Relaxed structures: SrPbSn2O6

One point defect at a time was put into SrPbSn2O6: O vacancy (site 2 of 3); Sn vacancy. The perfect cell has 30 atoms. Its lattice was held, and the atoms relaxed.

SrPbSn2O6 (Imm2), relaxed in HSE06 (VASP):
{"group": "Imm2", "cell": {"a": 5.735, "b": 8.052, "c": 5.784}, "sites": [["O", "2a", 0, 0, 0.4361], ["O", "2b", 0, 0.5, 0.5745], ["O", "8e", 0.2489, 0.2089, 0.7513], ["Pb", "2a", 0, 0, 0.9798], ["Sn", "4d", 0, 0.2506, 0.4992], ["Sr", "2b", 0, 0.5, 0.0059]]}

SrPbSn2O6 (Imm2), relaxed in r2SCAN (VASP):
{"group": "Imm2", "cell": {"a": 5.747, "b": 8.072, "c": 5.8}, "sites": [["O", "2a", 0, 0, 0.4347], ["O", "2b", 0, 0.5, 0.5746], ["O", "8e", 0.249, 0.2087, 0.7512], ["Pb", "2a", 0, 0, 0.9815], ["Sn", "4d", 0, 0.2506, 0.4993], ["Sr", "2b", 0, 0.5, 0.0057]]}

A neutral O vacancy (site 2 of 3) in SrPbSn2O6 (Imm2), 30-atom cell, relaxed in HSE06 (VASP):
29
Lattice="0 0 -5.784 0 8.052 0 8.6027 4.026 2.892" pbc="T T T"
Pb -0.001 8.023 -5.625
O 1.469 6.373 -4.376
O 1.418 1.603 -4.312
O 5.756 4.021 -3.358
O -0.001 4.098 -3.305
Sn -0.001 2.107 -2.9
Sn 5.749 6.006 -2.904
Sr 2.996 8.033 -2.948
Sn 5.711 10.069 -2.903
Pb 2.788 4.076 -2.791
Sn -0.001 6.268 -2.818
O 5.715 8.017 -2.537
O 4.254 2.308 -1.495
O 4.282 5.688 -1.501
O 7.132 10.399 -1.484
O 1.399 2.309 -1.438
O 7.183 5.629 -1.42
O 1.474 5.65 -1.436
O 2.845 8.047 -0.466
Sr 5.605 4.007 -0.056
Sn 2.852 1.98 -0.012
Sr -0.001 4.106 -0.021
Sn 2.89 6.043 -0.011
Pb 5.813 8.102 0.101
O 2.886 3.991 0.355
O 4.347 6.334 1.397
O 4.319 9.714 1.391
O 7.202 6.335 1.454
O 7.127 9.676 1.456

A neutral O vacancy (site 2 of 3) in SrPbSn2O6 (Imm2), 30-atom cell, relaxed in PBEsol (VASP):
29
Lattice="0 0 -5.8021 0 8.0583 0 8.6053 4.0292 2.901" pbc="T T T"
Pb -0.001 8.036 -5.653
O 1.466 6.431 -4.368
O 1.438 1.582 -4.328
O 5.772 4.025 -3.412
O -0.001 4.074 -3.34
Sr 3.013 8.042 -2.972
Sn -0.001 2.048 -2.89
Sn 5.745 6.014 -2.913
Sn 5.722 10.083 -2.913
Pb 2.785 4.049 -2.802
Sn -0.001 6.202 -2.837
O 5.698 8.037 -2.5
O 4.246 2.355 -1.516
O 4.266 5.672 -1.517
O 7.137 10.461 -1.467
O 1.405 2.378 -1.421
O 1.449 5.632 -1.422
O 7.165 5.611 -1.427
O 2.832 8.054 -0.511
Sr 5.59 4.013 -0.071
Sn 2.859 1.984 -0.011
Sr -0.001 4.072 -0.022
Sn 2.882 6.054 -0.012
Pb 5.819 8.078 0.099
O 2.905 4.008 0.401
O 4.358 6.384 1.386
O 4.338 9.701 1.384
O 7.198 6.407 1.48
O 7.154 9.661 1.479

A neutral O vacancy (site 2 of 3) in SrPbSn2O6 (Imm2), 30-atom cell, relaxed in r2SCAN (VASP):
29
Lattice="0 0 -5.8003 0 8.0716 0 8.6203 4.0358 2.9002" pbc="T T T"
Pb -0.001 8.054 -5.659
O 1.463 6.401 -4.374
O 1.436 1.622 -4.338
O 5.774 4.031 -3.371
O -0.001 4.076 -3.304
Sr 3.003 8.058 -2.959
Sn -0.001 2.041 -2.891
Sn 5.751 6.026 -2.912
Sn 5.729 10.098 -2.912
Pb 2.784 4.062 -2.808
Sn -0.001 6.224 -2.841
O 5.722 8.051 -2.534
O 4.265 2.328 -1.504
O 4.281 5.71 -1.508
O 7.156 10.437 -1.474
O 1.417 2.343 -1.433
O 1.46 5.674 -1.434
O 7.183 5.658 -1.438
O 2.844 8.067 -0.47
Sr 5.616 4.022 -0.058
Sn 2.868 1.99 -0.012
Sr -0.001 4.081 -0.014
Sn 2.889 6.062 -0.012
Pb 5.835 8.098 0.092
O 2.897 4.015 0.367
O 4.354 6.364 1.396
O 4.338 9.746 1.392
O 7.202 6.379 1.467
O 7.159 9.71 1.466

A neutral Sn vacancy in SrPbSn2O6 (Imm2), 30-atom cell, relaxed in HSE06 (VASP):
29
Lattice="0 0 -5.784 0 8.052 0 8.6027 4.026 2.892" pbc="T T T"
O 0.689 1.447 -4.701
O 1.125 6.465 -4.515
O 6.42 4.117 -3.213
Sr 2.953 8.51 -3.002
Sn 5.798 6.084 -2.812
Sn 5.944 10.116 -2.816
Pb 2.912 3.946 -2.738
O 5.509 8.084 -2.37
O 0.103 8.037 -2.293
O 1.562 2.405 -2.159
O 4.241 2.625 -1.814
O 1.59 5.303 -1.692
O 4.127 5.447 -1.617
O 6.605 5.829 -0.955
O 6.87 10.363 -0.991
O 2.43 7.83 -0.606
O 8.303 8.074 -0.557
Pb 0.19 7.917 -0.156
Sn 8.353 6.047 -0.052
Sr 0.448 3.741 -0.026
Sn 2.872 6.041 0.03
Sn 8.575 9.998 0.032
Sr 5.346 3.878 0.102
Pb 5.716 8.153 0.05
O 2.784 4.193 0.927
O 4.366 6.367 1.412
O 4.754 9.922 1.395
O 7.349 6.513 1.702
O 7.774 9.909 1.993

A neutral Sn vacancy in SrPbSn2O6 (Imm2), 30-atom cell, relaxed in PBEsol (VASP):
29
Lattice="0 0 -5.8021 0 8.0583 0 8.6053 4.0292 2.901" pbc="T T T"
O 0.727 1.48 -4.701
O 1.155 6.471 -4.517
O 6.41 4.121 -3.259
Sr 2.931 8.499 -3.019
Pb 2.925 3.926 -2.771
Sn 5.795 6.091 -2.822
Sn 5.936 10.112 -2.818
O 0.119 8.043 -2.314
O 5.468 8.085 -2.334
O 1.561 2.39 -2.121
O 4.239 2.586 -1.782
O 1.588 5.306 -1.693
O 4.14 5.439 -1.642
O 6.872 10.4 -0.991
O 6.579 5.832 -0.932
O 2.447 7.871 -0.614
O 8.288 8.078 -0.587
Pb 0.187 7.927 -0.143
Sr 0.473 3.747 -0.029
Sn 8.356 6.049 -0.05
Sn 2.874 6.057 0.009
Sn 8.578 10.005 0.035
Sr 5.331 3.874 0.101
Pb 5.732 8.146 0.063
O 2.817 4.18 0.873
O 4.382 6.424 1.389
O 4.717 9.916 1.405
O 7.343 6.568 1.71
O 7.774 9.888 2.013

A neutral Sn vacancy in SrPbSn2O6 (Imm2), 30-atom cell, relaxed in r2SCAN (VASP):
29
Lattice="0 0 -5.8003 0 8.0716 0 8.6203 4.0358 2.9002" pbc="T T T"
O 0.737 1.476 -4.685
O 1.146 6.476 -4.52
O 6.405 4.121 -3.238
Sr 2.933 8.512 -3.033
Pb 2.924 3.935 -2.757
Sn 5.801 6.098 -2.824
Sn 5.95 10.132 -2.823
O 5.51 8.101 -2.371
O 0.107 8.056 -2.312
O 1.559 2.401 -2.12
O 4.252 2.6 -1.793
O 1.594 5.332 -1.691
O 4.146 5.462 -1.629
O 6.624 5.839 -0.963
O 6.891 10.398 -1
O 2.462 7.877 -0.601
O 8.318 8.093 -0.555
Pb 0.192 7.958 -0.145
Sr 0.449 3.762 -0.024
Sn 2.875 6.059 0.015
Sn 8.37 6.067 -0.044
Pb 5.712 8.18 0.048
Sn 8.592 10.023 0.036
Sr 5.358 3.893 0.101
O 2.803 4.192 0.889
O 4.381 6.399 1.401
O 4.735 9.941 1.399
O 7.365 6.526 1.715
O 7.771 9.91 1.991
